CoIn2F8 (P21/c)

The starting structure is that of MgAu2F8 (P21/c), with Mg replaced by Co, and Au replaced by In.

Method
VASP relaxed the atoms and the lattice in PBE+U, with PBE PAW potentials (F, Co, In_d), a 520 eV cutoff, Gaussian smearing of 0.05 eV, U = 3.32 eV on Co d and 4×5×2 k-points along the computed cell's own vectors. r2SCAN was run once at that geometry, with no U, from the same starting spins. The spins are collinear and spin–orbit coupling is left out, so no moment has an orbital part. An atom's moment is the part within a sphere round it, so the atoms' moments needn't add up to the cell's. In a test, such moments on V to Ni lay typically 0.2 to 0.4 μB from measured ordered moments. In a test, a search of spin orders like the one below ended with antiparallel spins for three in four known antiferromagnets, and with parallel ones for seven in eight ferromagnets.

Computing times, on virtual CPUs of a shared server
Method | k-points | Work | Runs | Total CPU time
PBE+U (VASP) | 4×5×2 | 1 cell of 22 atoms, relaxed | 6 | 20 h
r2SCAN (VASP) | 4×5×2 | 1 cell of 22 atoms, fixed geometry | 1 | 4.1 h
A total includes any relaxation, mostly from another method's geometry, and further runs for band edges, spin states, other properties or references, whose cells and meshes can differ.

The atoms moved far, or the cell changed much in shape, as it relaxed. So its bonds may not be those of the starting structure. The PBE+U formation energy is against the pure elements, each relaxed by the same method but with no U on Co. It includes the fitted corrections of Wang et al. (2021) that the Materials Project uses: −0.462 eV for each F and −1.638 eV for each Co. In a test on known compounds, such values lay typically 0.05 eV per atom from measured enthalpies, and over 0.18 in one case of ten. It doesn't show whether the crystal is stable against other compounds.

Structure
The crystal is monoclinic (P21/c). Its 22-atom cell in fractional coordinates:
a, b, c = 6.018, 4.465, 12.14 Å; α, β, γ = 90°, 109.39°, 90°
F 0.408 0.7123 0.8357
F 0.592 0.2123 0.6643
F 0.592 0.2877 0.1643
F 0.408 0.7877 0.3357
F 0.8271 0.7154 0.049
F 0.1729 0.2154 0.451
F 0.3433 0.7859 0.0765
F 0.6567 0.2859 0.4235
F 0.6567 0.2141 0.9235
F 0.3433 0.7141 0.5765
F 0.9124 0.7523 0.2937
F 0.0876 0.2523 0.2063
F 0.0876 0.2477 0.7063
F 0.9124 0.7477 0.7937
F 0.8271 0.7846 0.549
F 0.1729 0.2846 0.951
Co 0.5 0.5 0
Co 0.5 0 0.5
In 0.1412 0.7499 0.6807
In 0.8588 0.2499 0.8193
In 0.8588 0.2501 0.3193
In 0.1412 0.7501 0.1807

Spin moments in μB, in the same order of atoms:
PBE+U: 0.02 0.02 0.02 0.02 0.02 0.02 0.03 0.03 0.03 0.03 0.00 0.00 0.00 0.00 0.02 0.02 2.80 2.80 0.01 0.01 0.01 0.01
r2SCAN: 0.02 0.02 0.02 0.02 0.02 0.02 0.03 0.03 0.03 0.03 0.00 0.00 0.00 0.00 0.02 0.02 2.78 2.78 0.01 0.01 0.01 0.01

Results
Net spin moment of the 22-atom cell: PBE+U gives 6.00 μB, r2SCAN gives 6.00 μB
Formation energy: PBE+U gives −2.606 eV/atom
Volume: PBE+U gives 13.99 Å³ per atom

In PBE+U the state given has parallel spins, and a gap at the computed k-points. Its spins started with sizes of 4 μB on Co. The crystal was first relaxed from a start with parallel spins, and one other pattern of signs was then tried at that geometry. The first state is the one given. The other had antiparallel spins that cancel, and lay within 1 meV per atom of Co of it, above or below. So small a difference leaves the true order open. The relaxation kept the symmetry of the atoms and their starting spins. Any distortions of under 0.02 Å were then averaged out.